Relaxed structures: NiTa2O6

In NiTa2O6, one Ni atom in 4 was replaced by C or Re. All runs used one cell of 36 atoms, in which the atoms and the lattice relaxed.

NiTa2O6 (P42/mnm), spin-polarized, relaxed in B3LYP:
{"group": "P4_2/mnm", "cell": {"a": 4.769, "c": 9.175}, "sites": [["Ni", "2a", 0, 0, 0], ["O", "4f", 0.1882, 0.8118, 0.5], ["O", "8j", 0.2032, 0.7968, 0.1757], ["Ta", "4e", 0, 0, 0.3311]]}

C substituting for Ni in NiTa2O6 (P42/mnm), 1 in 4, spin-polarized, relaxed in r2SCAN:
{"group": "Imm2", "cell": {"a": 6.664, "b": 18.49, "c": 6.777}, "sites": [["C", "2a", 0, 0, 0.9108], ["Ni", "2b", 0, 0.5, 0.0081], ["Ni", "4d", 0, 0.2545, 0.502], ["O", "2a", 0, 0, 0.3554], ["O", "2a", 0, 0, 0.7395], ["O", "2b", 0, 0.5, 0.3206], ["O", "2b", 0, 0.5, 0.6943], ["O", "4d", 0, 0.1642, 0.6935], ["O", "4d", 0, 0.1685, 0.2902], ["O", "4d", 0, 0.3375, 0.2982], ["O", "4d", 0, 0.3388, 0.713], ["O", "8e", 0.1916, 0.2533, 0.9995], ["O", "8e", 0.2068, 0.4142, 0.0076], ["O", "8e", 0.211, 0.0995, 0.0014], ["Ta", "4d", 0, 0.0942, 0.4699], ["Ta", "4d", 0, 0.168, 0.9796], ["Ta", "4d", 0, 0.3344, 0.0092], ["Ta", "4d", 0, 0.4156, 0.509]]}

C substituting for Ni in NiTa2O6 (P42/mnm), 1 in 4, spin-polarized, relaxed in PBEsol:
{"group": "Imm2", "cell": {"a": 6.656, "b": 18.32, "c": 6.776}, "sites": [["C", "2a", 0, 0, 0.9107], ["Ni", "2b", 0, 0.5, 0.0077], ["Ni", "4d", 0, 0.2544, 0.502], ["O", "2a", 0, 0, 0.3536], ["O", "2a", 0, 0, 0.7377], ["O", "2b", 0, 0.5, 0.3191], ["O", "2b", 0, 0.5, 0.6955], ["O", "4d", 0, 0.1648, 0.6937], ["O", "4d", 0, 0.1697, 0.2897], ["O", "4d", 0, 0.3369, 0.2986], ["O", "4d", 0, 0.338, 0.7127], ["O", "8e", 0.1936, 0.2537, 0.9999], ["O", "8e", 0.2067, 0.4152, 0.0079], ["O", "8e", 0.2099, 0.0986, 0.0015], ["Ta", "4d", 0, 0.0946, 0.4704], ["Ta", "4d", 0, 0.1682, 0.9805], ["Ta", "4d", 0, 0.3349, 0.0089], ["Ta", "4d", 0, 0.4154, 0.5086]]}

C substituting for Ni in NiTa2O6 (P42/mnm), 1 in 4, spin-polarized, relaxed in r2SCAN+rVV10:
{"group": "Imm2", "cell": {"a": 6.641, "b": 18.447, "c": 6.748}, "sites": [["C", "2a", 0, 0, 0.909], ["Ni", "2b", 0, 0.5, 0.0087], ["Ni", "4d", 0, 0.2544, 0.5024], ["O", "2a", 0, 0, 0.3505], ["O", "2a", 0, 0, 0.7365], ["O", "2b", 0, 0.5, 0.3201], ["O", "2b", 0, 0.5, 0.6961], ["O", "4d", 0, 0.1642, 0.693], ["O", "4d", 0, 0.1691, 0.2902], ["O", "4d", 0, 0.3374, 0.2991], ["O", "4d", 0, 0.3385, 0.7131], ["O", "8e", 0.1923, 0.2533, 0.9998], ["O", "8e", 0.2067, 0.4145, 0.0081], ["O", "8e", 0.2103, 0.0988, 0.0023], ["Ta", "4d", 0, 0.0939, 0.4685], ["Ta", "4d", 0, 0.168, 0.9795], ["Ta", "4d", 0, 0.3344, 0.0096], ["Ta", "4d", 0, 0.4158, 0.5097]]}

C substituting for Ni in NiTa2O6 (P42/mnm), 1 in 4, spin-polarized, relaxed in B3LYP:
{"group": "Imm2", "cell": {"a": 6.726, "b": 18.709, "c": 6.847}, "sites": [["C", "2a", 0, 0, 0.9171], ["Ni", "2b", 0, 0.5, 0.0069], ["Ni", "4d", 0, 0.2549, 0.501], ["O", "2a", 0, 0, 0.3679], ["O", "2a", 0, 0, 0.7491], ["O", "2b", 0, 0.5, 0.3224], ["O", "2b", 0, 0.5, 0.6899], ["O", "4d", 0, 0.1639, 0.6938], ["O", "4d", 0, 0.1666, 0.2895], ["O", "4d", 0, 0.3381, 0.296], ["O", "4d", 0, 0.3402, 0.7127], ["O", "8e", 0.1889, 0.2531, 0.9983], ["O", "8e", 0.2069, 0.4128, 0.0064], ["O", "8e", 0.2126, 0.1009, 0.999], ["Ta", "4d", 0, 0.0948, 0.4728], ["Ta", "4d", 0, 0.1678, 0.9797], ["Ta", "4d", 0, 0.3342, 0.0084], ["Ta", "4d", 0, 0.4155, 0.5078]]}

C substituting for Ni in NiTa2O6 (P42/mnm), 1 in 4, spin-polarized, relaxed in HSE06:
{"group": "Imm2", "cell": {"a": 6.669, "b": 18.541, "c": 6.785}, "sites": [["C", "2a", 0, 0, 0.9151], ["Ni", "2b", 0, 0.5, 0.0073], ["Ni", "4d", 0, 0.2549, 0.5014], ["O", "2a", 0, 0, 0.3629], ["O", "2a", 0, 0, 0.7453], ["O", "2b", 0, 0.5, 0.3218], ["O", "2b", 0, 0.5, 0.6915], ["O", "4d", 0, 0.164, 0.6934], ["O", "4d", 0, 0.1676, 0.2897], ["O", "4d", 0, 0.3381, 0.2968], ["O", "4d", 0, 0.3397, 0.713], ["O", "8e", 0.1896, 0.2532, 0.9987], ["O", "8e", 0.207, 0.4133, 0.0069], ["O", "8e", 0.2119, 0.1003, 0.0003], ["Ta", "4d", 0, 0.0947, 0.4713], ["Ta", "4d", 0, 0.168, 0.9796], ["Ta", "4d", 0, 0.3343, 0.0085], ["Ta", "4d", 0, 0.4156, 0.5082]]}

Re substituting for Ni in NiTa2O6 (P42/mnm), 1 in 4, spin-polarized, relaxed in r2SCAN:
{"group": "Immm", "cell": {"a": 6.73, "b": 6.797, "c": 17.952}, "sites": [["Ni", "2c", 0, 0, 0.5], ["Ni", "4j", 0, 0.5, 0.249], ["O", "4e", 0.1921, 0.5, 0.5], ["O", "4f", 0.1909, 0.5, 0], ["O", "8l", 0, 0.1891, 0.2488], ["O", "8l", 0, 0.2056, 0.4125], ["O", "8l", 0, 0.2089, 0.0839], ["O", "8m", 0.204, 0.5, 0.1635], ["O", "8m", 0.2047, 0.5, 0.3372], ["Re", "2a", 0, 0, 0], ["Ta", "4i", 0, 0, 0.1635], ["Ta", "4i", 0, 0, 0.3333], ["Ta", "4j", 0, 0.5, 0.0849], ["Ta", "4j", 0, 0.5, 0.4125]]}

Re substituting for Ni in NiTa2O6 (P42/mnm), 1 in 4, spin-polarized, relaxed in PBEsol:
{"group": "Immm", "cell": {"a": 6.736, "b": 6.808, "c": 17.758}, "sites": [["Ni", "2c", 0, 0, 0.5], ["Ni", "4j", 0, 0.5, 0.2493], ["O", "4e", 0.1972, 0.5, 0.5], ["O", "4f", 0.1922, 0.5, 0], ["O", "8l", 0, 0.1898, 0.2498], ["O", "8l", 0, 0.2074, 0.4139], ["O", "8l", 0, 0.2074, 0.0831], ["O", "8m", 0.2041, 0.5, 0.164], ["O", "8m", 0.2061, 0.5, 0.3366], ["Re", "2a", 0, 0, 0], ["Ta", "4i", 0, 0, 0.1659], ["Ta", "4i", 0, 0, 0.3355], ["Ta", "4j", 0, 0.5, 0.085], ["Ta", "4j", 0, 0.5, 0.4115]]}

Re substituting for Ni in NiTa2O6 (P42/mnm), 1 in 4, spin-polarized, relaxed in r2SCAN+rVV10:
{"group": "Immm", "cell": {"a": 6.71, "b": 6.775, "c": 17.921}, "sites": [["Ni", "2c", 0, 0, 0.5], ["Ni", "4j", 0, 0.5, 0.2491], ["O", "4e", 0.1925, 0.5, 0.5], ["O", "4f", 0.1917, 0.5, 0], ["O", "8l", 0, 0.1902, 0.2489], ["O", "8l", 0, 0.2055, 0.4129], ["O", "8l", 0, 0.2089, 0.0838], ["O", "8m", 0.2039, 0.5, 0.1638], ["O", "8m", 0.2046, 0.5, 0.3369], ["Re", "2a", 0, 0, 0], ["Ta", "4i", 0, 0, 0.1637], ["Ta", "4i", 0, 0, 0.3333], ["Ta", "4j", 0, 0.5, 0.0849], ["Ta", "4j", 0, 0.5, 0.4125]]}

Re substituting for Ni in NiTa2O6 (P42/mnm), 1 in 4, spin-polarized, relaxed in B3LYP:
{"group": "Immm", "cell": {"a": 6.777, "b": 6.851, "c": 18.144}, "sites": [["Ni", "2c", 0, 0, 0.5], ["Ni", "4j", 0, 0.5, 0.2489], ["O", "4e", 0.19, 0.5, 0.5], ["O", "4f", 0.1888, 0.5, 0], ["O", "8l", 0, 0.1859, 0.2486], ["O", "8l", 0, 0.2048, 0.4114], ["O", "8l", 0, 0.2093, 0.0852], ["O", "8m", 0.2033, 0.5, 0.163], ["O", "8m", 0.2041, 0.5, 0.3381], ["Re", "2a", 0, 0, 0], ["Ta", "4i", 0, 0, 0.1622], ["Ta", "4i", 0, 0, 0.3333], ["Ta", "4j", 0, 0.5, 0.0847], ["Ta", "4j", 0, 0.5, 0.4132]]}

Re substituting for Ni in NiTa2O6 (P42/mnm), 1 in 4, spin-polarized, relaxed in HSE06:
{"group": "Immm", "cell": {"a": 6.724, "b": 6.802, "c": 17.956}, "sites": [["Ni", "2c", 0, 0, 0.5], ["Ni", "4j", 0, 0.5, 0.2491], ["O", "4e", 0.1912, 0.5, 0.5], ["O", "4f", 0.1895, 0.5, 0], ["O", "8l", 0, 0.1866, 0.2483], ["O", "8l", 0, 0.2048, 0.4117], ["O", "8l", 0, 0.2097, 0.0844], ["O", "8m", 0.2033, 0.5, 0.1634], ["O", "8m", 0.2041, 0.5, 0.3377], ["Re", "2a", 0, 0, 0], ["Ta", "4i", 0, 0, 0.1615], ["Ta", "4i", 0, 0, 0.333], ["Ta", "4j", 0, 0.5, 0.0848], ["Ta", "4j", 0, 0.5, 0.4132]]}
